Relaxed structures: Hf2TiN3

Films of Hf2TiN3 with (100) faces were cut to different thicknesses. Each has the bulk's composition, and bare surfaces. The in-plane lattice was held at the bulk's, and all atoms relaxed.

Hf2TiN3 (C2/m), relaxed in PBEsol (VASP):
{"group": "C2/m", "cell": {"a": 13.617, "b": 3.124, "c": 6.233, "beta": 103.41}, "sites": [["Hf", "4i", 0.0002, 0, 0.2559], ["Hf", "4i", 0.1697, 0.5, 0.0902], ["N", "2b", 0, 0.5, 0], ["N", "2d", 0, 0.5, 0.5], ["N", "4i", 0.1654, 0, 0.8287], ["N", "4i", 0.1678, 0, 0.3399], ["Ti", "4i", 0.1717, 0.5, 0.5807]]}

The (100) surface of Hf2TiN3 (C2/m), 6.6 Å film, relaxed in PBEsol (VASP):
12
Lattice="3.1236 0 0 0 6.233 0 0 0 17.5489" pbc="T T F"
N 1.562 0.001 6.492
N 1.562 3.156 6.492
Hf 0 1.578 6.643
Ti 0 4.695 6.752
N 0 1.578 8.774
Hf 1.562 3.175 8.774
N 0 4.695 8.774
Hf 1.562 6.215 8.774
Ti 0 4.695 10.797
Hf 0 1.578 10.906
N 1.562 0.001 11.056
N 1.562 3.156 11.056

The (100) surface of Hf2TiN3 (C2/m), 13.2 Å film, relaxed in PBEsol (VASP):
24
Lattice="3.1236 0 0 0 6.233 0 0 0 24.1694" pbc="T T F"
N 1.562 3.158 6.525
N 1.562 6.23 6.524
Hf 0 1.577 6.629
Ti 0 4.697 6.769
N 0 1.577 8.738
Hf 1.562 3.172 8.812
N 0 4.692 8.815
Hf 1.562 6.213 8.809
Hf 0 1.545 10.999
N 1.562 3.16 11.014
Ti 0 4.73 10.967
N 1.562 6.221 11.048
N 0 4.746 13.121
Ti 1.562 0.005 13.203
N 0 1.575 13.156
Hf 1.562 3.189 13.171
N 1.562 0.043 15.354
Hf 0 1.563 15.358
N 1.562 3.158 15.431
Hf 0 4.754 15.361
Ti 1.562 0.038 17.401
Hf 1.562 3.158 17.541
N 0 1.577 17.644
N 0 4.738 17.646

The (100) surface of Hf2TiN3 (C2/m), 19.9 Å film, relaxed in PBEsol (VASP):
36
Lattice="3.1236 0 0 0 6.233 0 0 0 30.7899" pbc="T T F"
N 1.562 3.15 6.5
N 1.562 6.22 6.52
Hf 0 1.573 6.611
Ti 0 4.674 6.735
N 0 1.569 8.74
Hf 1.562 3.168 8.778
N 0 4.687 8.822
Hf 1.562 6.204 8.788
Hf 0 1.544 11.009
N 1.562 3.156 10.988
Ti 0 4.737 11.019
N 1.562 6.221 11.014
Ti 1.562 0 13.148
N 0 1.569 13.185
Hf 1.562 3.184 13.163
N 0 4.742 13.155
N 1.562 0.04 15.395
Hf 0 1.561 15.398
N 1.562 3.157 15.395
Hf 0 4.753 15.392
Ti 1.562 0.08 17.642
N 0 1.571 17.635
Hf 1.562 3.129 17.627
N 0 4.744 17.605
N 1.562 0.092 19.776
Ti 0 1.577 19.771
N 1.562 3.157 19.802
Hf 0 4.769 19.781
Hf 1.562 0.109 22.002
N 0 1.626 21.968
Hf 1.562 3.145 22.012
N 0 4.744 22.05
Ti 0 1.639 24.055
Hf 0 4.74 24.179
N 1.562 0.093 24.27
N 1.562 3.163 24.29
